Relaxed structures: Y6SiTe3S2

Films of Y6SiTe3S2 were cut with (010) or (100) faces. Each has the bulk's composition, and bare surfaces. Indices refer to the conventional cell of the ordered crystal (C2/m). On the hexagonal axes of the simpler crystal in which Si and S aren't told apart, (010) is of the type {11-20}. The in-plane lattice was held at the bulk's, and all atoms relaxed.

Y6SiTe3S2 (C2/m), relaxed in PBEsol:
{"group": "C2/m", "cell": {"a": 7.023, "b": 12.156, "c": 7.347, "beta": 108.54}, "sites": [["S", "4g", 0, 0.3332, 0], ["Si", "2a", 0, 0, 0], ["Te", "2d", 0, 0.5, 0.5], ["Te", "4h", 0, 0.1661, 0.5], ["Y", "4i", 0.2363, 0.5, 0.2103], ["Y", "8j", 0.2372, 0.1668, 0.2116]]}

The (010) surface of Y6SiTe3S2 (C2/m), 12.2 Å film, relaxed in r2SCAN:
24
Lattice="7.4249 -0.0135 0 -2.269 6.7664 0 0 0 23.1343" pbc="T T F"
Te 2.578 3.376 6.143
S 0 0 6.495
Y 5.236 1.732 6.647
Y -0.08 5.021 6.647
Y 1.066 1.665 8.418
Y 4.089 5.088 8.418
Te 3.712 -0.007 8.515
Si -1.134 3.383 8.52
S 0 0 10.489
Te 2.578 3.376 10.546
Y 5.281 1.783 10.559
Y -0.126 4.97 10.559
Te 3.712 -0.007 12.589
Y 1.009 1.587 12.575
S -1.134 3.383 12.645
Y 4.147 5.166 12.575
Si 0 0 14.615
Te 2.578 3.376 14.619
Y 5.224 1.705 14.717
Y -0.068 5.048 14.717
Y 1.054 1.637 16.487
Y 4.102 5.115 16.487
S -1.134 3.383 16.64
Te 3.712 -0.007 16.991

The (010) surface of Y6SiTe3S2 (C2/m), 12.2 Å film, relaxed in PBEsol:
24
Lattice="7.3469 -0.0002 0 -2.2332 6.6588 0 0 0 23.1343" pbc="T T F"
Te 2.557 3.329 6.235
S 0 0 6.545
Y 5.168 1.684 6.725
Y -0.054 4.975 6.725
Y 1.063 1.619 8.477
Y 4.051 5.04 8.477
Te 3.673 0 8.605
Si -1.117 3.329 8.559
S 0 0 10.502
Y 5.23 1.755 10.605
Te 2.557 3.329 10.55
Y -0.116 4.904 10.605
Y 1 1.574 12.529
Y 4.113 5.084 12.529
Te 3.673 0 12.584
S -1.117 3.329 12.632
Te 2.557 3.329 14.529
Si 0 0 14.575
Y 5.168 1.71 14.657
Y -0.054 4.948 14.657
Y 1.063 1.645 16.41
Y 4.051 5.013 16.41
S -1.117 3.329 16.589
Te 3.673 0 16.899

The (100) surface of Y6SiTe3S2 (C2/m), 10.0 Å film, relaxed in r2SCAN:
36
Lattice="7.4249 0 0 0 12.3565 0 0 0 22.8182" pbc="T T F"
Y 2.229 0 6.741
Y 2.193 3.942 6.753
Y 2.193 8.415 6.753
Te 4.863 0 7.873
Te 4.829 4.1 7.919
Si 1.074 6.178 7.899
Te 4.829 8.256 7.919
S 1.086 2.013 8.167
S 1.086 10.343 8.167
Y 0.029 4.143 9.642
Y 0.029 8.214 9.642
Y 0.038 0 9.695
Y 3.336 6.178 9.718
Y 3.376 2.027 9.808
Y 3.376 10.33 9.808
Si 2.257 0 11.409
Te 5.969 2.087 11.409
S 2.257 4.136 11.409
Te 5.969 6.178 11.409
S 2.257 8.221 11.409
Te 5.969 10.269 11.409
Y 1.137 2.027 13.01
Y 1.137 10.33 13.01
Y 4.475 0 13.123
Y 1.178 6.178 13.101
Y 4.484 4.143 13.176
Y 4.484 8.214 13.176
S 3.427 2.013 14.651
S 3.427 10.343 14.651
Te 7.075 0 14.945
Te 7.11 4.1 14.899
Si 3.439 6.178 14.919
Te 7.11 8.256 14.899
Y 2.285 0 16.077
Y 2.32 3.942 16.065
Y 2.32 8.415 16.065

The (100) surface of Y6SiTe3S2 (C2/m), 10.0 Å film, relaxed in PBEsol:
36
Lattice="7.3469 0 0 0 12.1562 0 0 0 22.8182" pbc="T T F"
Y 2.213 3.907 6.841
Y 2.213 8.249 6.841
Y 2.227 0 6.897
Te 4.855 0 7.923
Te 4.821 4.055 7.978
Si 1.028 6.078 7.955
Te 4.821 8.102 7.978
S 1.06 1.994 8.192
S 1.06 10.162 8.192
Y 0.043 0 9.716
Y 0.053 4.051 9.71
Y 0.053 8.106 9.71
Y 3.338 2.017 9.829
Y 3.29 6.078 9.777
Y 3.338 10.139 9.829
Si 2.233 0 11.409
Te 5.906 2.034 11.409
S 2.233 4.065 11.409
Te 5.906 6.078 11.409
S 2.233 8.091 11.409
Te 5.906 10.123 11.409
Y 1.128 2.017 12.989
Y 1.176 6.078 13.041
Y 1.128 10.139 12.989
Y 4.423 0 13.103
Y 4.414 4.051 13.108
Y 4.414 8.106 13.108
S 3.406 1.994 14.626
S 3.406 10.162 14.626
Te 6.991 4.055 14.84
Te 6.991 8.102 14.84
Te 6.957 0 14.895
Si 3.438 6.078 14.863
Y 2.239 0 15.921
Y 2.253 3.907 15.978
Y 2.253 8.249 15.978
